Relaxed structures: RbPS3

In RbPS3, every S atom was replaced by Se or Te. Each began in the structure of RbPS3, and the atoms and the lattice relaxed within its symmetry.

RbPS3 (Immm), relaxed in PBEsol (our DFT code):
{"group": "Immm", "cell": {"a": 6.916, "b": 8.477, "c": 9.229}, "sites": [["P", "4i", 0, 0, 0.3404], ["Rb", "4g", 0, 0.2595, 0], ["S", "4h", 0, 0.1849, 0.5], ["S", "8m", 0.2458, 0, 0.2305]]}

RbPS3 (Immm), relaxed in SCAN+rVV10 (VASP):
{"group": "Immm", "cell": {"a": 6.921, "b": 8.326, "c": 9.264}, "sites": [["P", "4i", 0, 0, 0.3415], ["Rb", "4g", 0, 0.2617, 0], ["S", "4h", 0, 0.1867, 0.5], ["S", "8m", 0.2438, 0, 0.233]]}

RbPSe3 (Immm), relaxed in r2SCAN (our DFT code):
{"group": "Immm", "cell": {"a": 7.349, "b": 8.855, "c": 9.764}, "sites": [["P", "4i", 0, 0, 0.3381], ["Rb", "4g", 0, 0.2602, 0], ["Se", "4h", 0, 0.1904, 0.5], ["Se", "8m", 0.2493, 0, 0.2258]]}

RbPSe3 (Immm), relaxed in SCAN+rVV10 (VASP):
{"group": "Immm", "cell": {"a": 7.25, "b": 8.551, "c": 9.671}, "sites": [["P", "4i", 0, 0, 0.338], ["Rb", "4g", 0, 0.2629, 0], ["Se", "4h", 0, 0.1969, 0.5], ["Se", "8m", 0.2475, 0.5, 0.2755]]}

RbPSe3 (Immm), held on the lattice of RbPS3, relaxed in PBEsol (our DFT code):
{"group": "Immm", "cell": {"a": 6.916, "b": 8.478, "c": 9.229}, "sites": [["P", "4i", 0, 0, 0.3324], ["Rb", "4g", 0, 0.268, 0], ["Se", "4h", 0, 0.2015, 0.5], ["Se", "8m", 0.2339, 0.5, 0.2857]]}

RbPSe3 (Immm), held on the lattice of RbPS3, relaxed in r2SCAN (our DFT code):
{"group": "Immm", "cell": {"a": 7.027, "b": 8.638, "c": 9.337}, "sites": [["P", "4i", 0, 0, 0.3332], ["Rb", "4g", 0, 0.268, 0], ["Se", "4h", 0, 0.196, 0.5], ["Se", "8m", 0.2397, 0.5, 0.283]]}

RbPSe3 (Immm), held on the lattice of RbPS3, relaxed in SCAN+rVV10 (VASP):
{"group": "Immm", "cell": {"a": 6.921, "b": 8.327, "c": 9.266}, "sites": [["P", "4i", 0, 0, 0.3329], ["Rb", "4g", 0, 0.271, 0], ["Se", "4h", 0, 0.2023, 0.5], ["Se", "8m", 0.2364, 0.5, 0.2845]]}
